Relaxed structures: TaMoB

Films of TaMoB with (001) faces were cut to different thicknesses. Each has the bulk's composition, and bare surfaces. Indices refer to the conventional cell of the ordered crystal (Cmcm). The in-plane lattice was held at the bulk's, and all atoms relaxed.

TaMoB (Cmcm), relaxed in r2SCAN+rVV10+SOC:
{"group": "Cmcm", "cell": {"a": 3.243, "b": 14.879, "c": 3.154}, "sites": [["B", "4c", 0, 0.4651, 0.75], ["Mo", "4c", 0, 0.2989, 0.75], ["Ta", "4c", 0, 0.0863, 0.75]]}

The (001) surface of TaMoB (Cmcm), 4.7 Å film, relaxed in r2SCAN:
9
Lattice="7.6307 -0.0005 0 -0.6919 3.1755 0 0 0 16.1465" pbc="T T F"
Ta 1.197 0.261 6.552
B 6.874 1.498 6.568
Mo 4.351 0.948 6.89
B 0.169 1.7 8.073
Mo 2.393 2.185 8.073
Ta 5.802 2.927 8.073
Mo 4.351 0.948 9.257
Ta 1.197 0.261 9.594
B 6.874 1.498 9.578

The (001) surface of TaMoB (Cmcm), 4.7 Å film, relaxed in PBEsol:
9
Lattice="7.5885 -0.0009 0 -0.6882 3.1586 0 0 0 16.1465" pbc="T T F"
Ta 1.203 0.262 6.563
B 6.822 1.486 6.572
Mo 4.333 0.944 6.879
B 0.163 1.69 8.073
Mo 2.385 2.174 8.073
Ta 5.761 2.909 8.073
Mo 4.333 0.944 9.268
Ta 1.203 0.262 9.583
B 6.822 1.486 9.574

The (001) surface of TaMoB (Cmcm), 4.7 Å film, relaxed in r2SCAN+rVV10+SOC:
9
Lattice="7.6143 -0.0006 0 -0.6904 3.1689 0 0 0 16.1465" pbc="T T F"
Ta 1.197 0.261 6.553
B 6.854 1.493 6.567
Mo 4.344 0.947 6.885
B 0.168 1.696 8.073
Mo 2.391 2.181 8.073
Ta 5.787 2.921 8.073
Mo 4.344 0.947 9.261
Ta 1.197 0.261 9.593
B 6.854 1.493 9.58

The (001) surface of TaMoB (Cmcm), 6.3 Å film, relaxed in r2SCAN:
12
Lattice="7.6307 -0.0005 0 -0.6919 3.1755 0 0 0 17.7198" pbc="T T F"
Ta 1.122 0.244 6.546
B 6.827 1.488 6.597
Mo 4.33 0.943 6.679
Mo 2.578 2.225 7.935
B 0.146 1.695 8.096
Ta 5.658 2.896 8.06
B 6.793 1.48 9.624
Ta 1.281 0.279 9.66
Mo 4.36 0.95 9.785
Mo 2.609 2.232 11.041
B 0.112 1.687 11.123
Ta 5.817 2.931 11.174

The (001) surface of TaMoB (Cmcm), 6.3 Å film, relaxed in PBEsol:
12
Lattice="7.5885 -0.0009 0 -0.6882 3.1586 0 0 0 17.7198" pbc="T T F"
Ta 1.127 0.246 6.551
B 6.78 1.477 6.605
Mo 4.301 0.937 6.684
Mo 2.561 2.212 7.949
B 0.146 1.686 8.094
Ta 5.624 2.88 8.067
B 6.755 1.472 9.625
Ta 1.276 0.278 9.653
Mo 4.34 0.946 9.77
Mo 2.599 2.221 11.036
B 0.12 1.68 11.114
Ta 5.773 2.912 11.169

The (001) surface of TaMoB (Cmcm), 6.3 Å film, relaxed in r2SCAN+rVV10+SOC:
12
Lattice="7.6143 -0.0006 0 -0.6904 3.1689 0 0 0 17.7198" pbc="T T F"
Ta 1.124 0.245 6.547
B 6.808 1.483 6.597
Mo 4.322 0.942 6.675
Mo 2.572 2.22 7.941
B 0.146 1.691 8.096
Ta 5.645 2.89 8.063
B 6.778 1.477 9.624
Ta 1.279 0.279 9.657
Mo 4.352 0.948 9.779
Mo 2.602 2.227 11.044
B 0.116 1.685 11.123
Ta 5.8 2.923 11.173

The (001) surface of TaMoB (Cmcm), 7.9 Å film, relaxed in r2SCAN:
15
Lattice="7.6307 -0.0005 0 -0.6919 3.1755 0 0 0 19.2931" pbc="T T F"
Ta 1.179 0.257 6.564
Mo 4.354 0.949 6.64
B 6.862 1.495 6.612
Mo 2.584 2.226 8.001
Ta 5.67 2.899 8.04
B 0.165 1.699 8.11
Ta 1.257 0.274 9.647
Mo 4.346 0.947 9.647
B 6.795 1.48 9.647
B 0.165 1.699 11.183
Mo 2.584 2.226 11.292
Ta 5.67 2.899 11.253
Ta 1.179 0.257 12.729
Mo 4.354 0.949 12.653
B 6.862 1.495 12.681

The (001) surface of TaMoB (Cmcm), 7.9 Å film, relaxed in PBEsol:
15
Lattice="7.5885 -0.0009 0 -0.6882 3.1586 0 0 0 19.2931" pbc="T T F"
Ta 1.185 0.258 6.573
B 6.816 1.485 6.622
Mo 4.327 0.943 6.654
Mo 2.566 2.213 8.011
B 0.164 1.69 8.111
Ta 5.638 2.883 8.05
Ta 1.255 0.273 9.647
Mo 4.323 0.942 9.647
B 6.755 1.472 9.647
B 0.164 1.69 11.182
Ta 5.638 2.883 11.243
Mo 2.566 2.213 11.282
Mo 4.327 0.943 12.639
Ta 1.185 0.258 12.72
B 6.816 1.485 12.671

The (001) surface of TaMoB (Cmcm), 7.9 Å film, relaxed in r2SCAN+rVV10+SOC:
15
Lattice="7.6143 -0.0006 0 -0.6904 3.1689 0 0 0 19.2931" pbc="T T F"
Ta 1.179 0.257 6.566
Mo 4.345 0.947 6.638
B 6.842 1.491 6.612
Mo 2.578 2.221 8.004
Ta 5.658 2.892 8.045
B 0.164 1.695 8.11
Ta 1.257 0.274 9.647
Mo 4.339 0.945 9.647
B 6.779 1.477 9.647
B 0.164 1.695 11.183
Ta 5.658 2.892 11.248
Mo 2.578 2.221 11.289
Ta 1.179 0.257 12.727
Mo 4.345 0.947 12.655
B 6.842 1.491 12.681
